Relaxed structures: Cu2Au2Ag

Biaxial strain was applied to Cu2Au2Ag in the (001) plane. Positive strain is tensile. Indices refer to the conventional cell of the ordered crystal (C2/c). The atoms and the rest of the lattice relaxed, so that the only stress is the imposed one.

Cu2Au2Ag (C2/c), relaxed in HSE03:
{"group": "C2/c", "cell": {"a": 4.925, "b": 13.801, "c": 4.91, "beta": 111.49}, "sites": [["Ag", "4e", 0, 0.2464, 0.75], ["Au", "4e", 0, 0.1466, 0.25], ["Au", "4e", 0, 0.4527, 0.75], ["Cu", "4e", 0, 0.0488, 0.75], ["Cu", "4e", 0, 0.3522, 0.25]]}

Cu2Au2Ag (C2/c), -0.75% biaxial strain in the (001) plane, relaxed in r2SCAN:
{"group": "C2/c", "cell": {"a": 4.866, "b": 13.551, "c": 4.928, "beta": 111.96}, "sites": [["Ag", "4e", 0, 0.2449, 0.75], ["Au", "4e", 0, 0.1474, 0.25], ["Au", "4e", 0, 0.4536, 0.75], ["Cu", "4e", 0, 0.049, 0.75], ["Cu", "4e", 0, 0.3518, 0.25]]}

Cu2Au2Ag (C2/c), -0.75% biaxial strain in the (001) plane, relaxed in PBEsol:
{"group": "C2/c", "cell": {"a": 4.821, "b": 13.458, "c": 4.877, "beta": 111.74}, "sites": [["Ag", "4e", 0, 0.2455, 0.75], ["Au", "4e", 0, 0.1473, 0.25], ["Au", "4e", 0, 0.4534, 0.75], ["Cu", "4e", 0, 0.0494, 0.75], ["Cu", "4e", 0, 0.3514, 0.25]]}

Cu2Au2Ag (C2/c), -0.75% biaxial strain in the (001) plane, relaxed in HSE06:
{"group": "C2/c", "cell": {"a": 4.884, "b": 13.687, "c": 4.938, "beta": 111.33}, "sites": [["Ag", "4e", 0, 0.246, 0.75], ["Au", "4e", 0, 0.1471, 0.25], ["Au", "4e", 0, 0.4532, 0.75], ["Cu", "4e", 0, 0.0491, 0.75], ["Cu", "4e", 0, 0.3519, 0.25]]}

Cu2Au2Ag (C2/c), -0.75% biaxial strain in the (001) plane, relaxed in HSE03:
{"group": "C2/c", "cell": {"a": 4.887, "b": 13.698, "c": 4.941, "beta": 111.33}, "sites": [["Ag", "4e", 0, 0.246, 0.75], ["Au", "4e", 0, 0.1471, 0.25], ["Au", "4e", 0, 0.4533, 0.75], ["Cu", "4e", 0, 0.0491, 0.75], ["Cu", "4e", 0, 0.352, 0.25]]}

Cu2Au2Ag (C2/c), +0.75% biaxial strain in the (001) plane, relaxed in r2SCAN:
{"group": "C2/c", "cell": {"a": 4.94, "b": 13.756, "c": 4.858, "beta": 112.34}, "sites": [["Ag", "4e", 0, 0.2459, 0.75], ["Au", "4e", 0, 0.1462, 0.25], ["Au", "4e", 0, 0.4523, 0.75], ["Cu", "4e", 0, 0.0486, 0.75], ["Cu", "4e", 0, 0.3523, 0.25]]}

Cu2Au2Ag (C2/c), +0.75% biaxial strain in the (001) plane, relaxed in PBEsol:
{"group": "C2/c", "cell": {"a": 4.894, "b": 13.662, "c": 4.809, "beta": 112.14}, "sites": [["Ag", "4e", 0, 0.2463, 0.75], ["Au", "4e", 0, 0.1463, 0.25], ["Au", "4e", 0, 0.4521, 0.75], ["Cu", "4e", 0, 0.0489, 0.75], ["Cu", "4e", 0, 0.3518, 0.25]]}

Cu2Au2Ag (C2/c), +0.75% biaxial strain in the (001) plane, relaxed in HSE06:
{"group": "C2/c", "cell": {"a": 4.958, "b": 13.894, "c": 4.873, "beta": 111.67}, "sites": [["Ag", "4e", 0, 0.2469, 0.75], ["Au", "4e", 0, 0.146, 0.25], ["Au", "4e", 0, 0.4521, 0.75], ["Cu", "4e", 0, 0.0486, 0.75], ["Cu", "4e", 0, 0.3524, 0.25]]}

Cu2Au2Ag (C2/c), +0.75% biaxial strain in the (001) plane, relaxed in HSE03:
{"group": "C2/c", "cell": {"a": 4.961, "b": 13.905, "c": 4.876, "beta": 111.67}, "sites": [["Ag", "4e", 0, 0.2469, 0.75], ["Au", "4e", 0, 0.146, 0.25], ["Au", "4e", 0, 0.4521, 0.75], ["Cu", "4e", 0, 0.0486, 0.75], ["Cu", "4e", 0, 0.3524, 0.25]]}

Cu2Au2Ag (C2/c), +1.5% biaxial strain in the (001) plane, relaxed in r2SCAN:
{"group": "C2/c", "cell": {"a": 4.977, "b": 13.858, "c": 4.823, "beta": 112.57}, "sites": [["Ag", "4e", 0, 0.2463, 0.75], ["Au", "4e", 0, 0.1456, 0.25], ["Au", "4e", 0, 0.4516, 0.75], ["Cu", "4e", 0, 0.0484, 0.75], ["Cu", "4e", 0, 0.3526, 0.25]]}

Cu2Au2Ag (C2/c), +1.5% biaxial strain in the (001) plane, relaxed in PBEsol:
{"group": "C2/c", "cell": {"a": 4.93, "b": 13.763, "c": 4.777, "beta": 112.38}, "sites": [["Ag", "4e", 0, 0.2468, 0.75], ["Au", "4e", 0, 0.1457, 0.25], ["Au", "4e", 0, 0.4515, 0.75], ["Cu", "4e", 0, 0.0486, 0.75], ["Cu", "4e", 0, 0.3519, 0.25]]}

Cu2Au2Ag (C2/c), +1.5% biaxial strain in the (001) plane, relaxed in HSE06:
{"group": "C2/c", "cell": {"a": 4.995, "b": 13.998, "c": 4.841, "beta": 111.88}, "sites": [["Ag", "4e", 0, 0.2474, 0.75], ["Au", "4e", 0, 0.1455, 0.25], ["Au", "4e", 0, 0.4515, 0.75], ["Cu", "4e", 0, 0.0483, 0.75], ["Cu", "4e", 0, 0.3527, 0.25]]}

Cu2Au2Ag (C2/c), +1.5% biaxial strain in the (001) plane, relaxed in HSE03:
{"group": "C2/c", "cell": {"a": 4.998, "b": 14.009, "c": 4.844, "beta": 111.88}, "sites": [["Ag", "4e", 0, 0.2474, 0.75], ["Au", "4e", 0, 0.1455, 0.25], ["Au", "4e", 0, 0.4515, 0.75], ["Cu", "4e", 0, 0.0483, 0.75], ["Cu", "4e", 0, 0.3527, 0.25]]}

Cu2Au2Ag (C2/c), +1.5% biaxial strain in the (001) plane, other dimensions held, relaxed in r2SCAN:
{"group": "C2/c", "cell": {"a": 4.977, "b": 13.858, "c": 4.904, "beta": 112.43}, "sites": [["Ag", "4e", 0, 0.2457, 0.75], ["Au", "4e", 0, 0.1462, 0.25], ["Au", "4e", 0, 0.4524, 0.75], ["Cu", "4e", 0, 0.0484, 0.75], ["Cu", "4e", 0, 0.3528, 0.25]]}

Cu2Au2Ag (C2/c), +1.5% biaxial strain in the (001) plane, other dimensions held, relaxed in PBEsol:
{"group": "C2/c", "cell": {"a": 4.93, "b": 13.763, "c": 4.853, "beta": 112.22}, "sites": [["Ag", "4e", 0, 0.2463, 0.75], ["Au", "4e", 0, 0.1462, 0.25], ["Au", "4e", 0, 0.4522, 0.75], ["Cu", "4e", 0, 0.0488, 0.75], ["Cu", "4e", 0, 0.3521, 0.25]]}

Cu2Au2Ag (C2/c), +1.5% biaxial strain in the (001) plane, other dimensions held, relaxed in HSE06:
{"group": "C2/c", "cell": {"a": 4.995, "b": 13.998, "c": 4.917, "beta": 111.77}, "sites": [["Ag", "4e", 0, 0.2469, 0.75], ["Au", "4e", 0, 0.1459, 0.25], ["Au", "4e", 0, 0.4521, 0.75], ["Cu", "4e", 0, 0.0484, 0.75], ["Cu", "4e", 0, 0.3529, 0.25]]}

Cu2Au2Ag (C2/c), +1.5% biaxial strain in the (001) plane, other dimensions held, relaxed in HSE03:
{"group": "C2/c", "cell": {"a": 4.998, "b": 14.009, "c": 4.92, "beta": 111.78}, "sites": [["Ag", "4e", 0, 0.2469, 0.75], ["Au", "4e", 0, 0.1459, 0.25], ["Au", "4e", 0, 0.4522, 0.75], ["Cu", "4e", 0, 0.0484, 0.75], ["Cu", "4e", 0, 0.3529, 0.25]]}
